Relaxed structures: Ti2PtNiSi2

Films of Ti2PtNiSi2 with (010) faces were cut to different thicknesses. Each has the bulk's composition, and bare surfaces. Indices refer to the conventional cell of the ordered crystal (P21/m). The in-plane lattice was held at the bulk's, and all atoms relaxed.

The (010) surface of Ti2PtNiSi2 (P21/m), 3.7 Å film, relaxed in PBEsol (Quantum ESPRESSO):
12
Lattice="7.1323 0.0003 0 -0.04 6.2038 0 0 0 14.8535" pbc="T T F"
Si 3.994 1.83 6.214
Ni 6.403 1.096 6.4
Pt 3.995 4.398 6.365
Si 6.738 4.874 6.398
Ti 1.518 3.111 6.932
Ti 1.978 6.151 6.901
Ti 5.574 3.093 7.921
Ti 5.115 0.053 7.953
Si 0.354 1.33 8.456
Pt 3.097 1.806 8.488
Ni 0.689 5.108 8.454
Si 3.098 4.374 8.64

The (010) surface of Ti2PtNiSi2 (P21/m), 5.6 Å film, relaxed in PBEsol (Quantum ESPRESSO):
18
Lattice="7.1323 0.0003 0 -0.04 6.2038 0 0 0 16.707" pbc="T T F"
Si 4.547 1.617 6.348
Si 6.289 4.845 6.401
Pt 4.012 4.013 6.536
Ni 6.695 0.878 6.622
Ti 2.34 0.166 6.652
Ti 1.123 3.244 6.697
Si 0.765 1.363 8.353
Pt 3.097 2.071 8.353
Ti 5.858 3.015 8.353
Si 2.612 4.547 8.353
Ni 0.403 5.273 8.353
Ti 4.876 6.1 8.353
Ti 1.123 3.244 10.01
Ti 2.34 0.166 10.055
Ni 6.695 0.878 10.085
Pt 4.012 4.013 10.171
Si 6.289 4.845 10.306
Si 4.547 1.617 10.359

The (010) surface of Ti2PtNiSi2 (P21/m), 7.4 Å film, relaxed in PBEsol (Quantum ESPRESSO):
24
Lattice="7.1323 0.0003 0 -0.04 6.2038 0 0 0 18.5604" pbc="T T F"
Si 4.586 1.606 6.316
Si 6.262 4.843 6.37
Pt 4.013 3.967 6.53
Ti 2.349 0.251 6.66
Ni 6.736 0.877 6.662
Ti 1.085 3.24 6.714
Ti 5.854 2.982 8.322
Si 2.595 4.59 8.34
Ni 0.414 5.282 8.318
Ti 4.834 6.071 8.262
Si 0.762 1.381 8.443
Pt 3.071 2.098 8.369
Si 6.331 4.823 10.117
Ni 6.678 0.922 10.243
Si 4.498 1.614 10.221
Ti 1.239 3.222 10.239
Pt 4.021 4.106 10.192
Ti 2.258 0.133 10.299
Ti 6.008 2.964 11.847
Ni 0.356 5.327 11.899
Ti 4.743 5.953 11.901
Pt 3.08 2.237 12.03
Si 0.831 1.361 12.191
Si 2.507 4.598 12.244
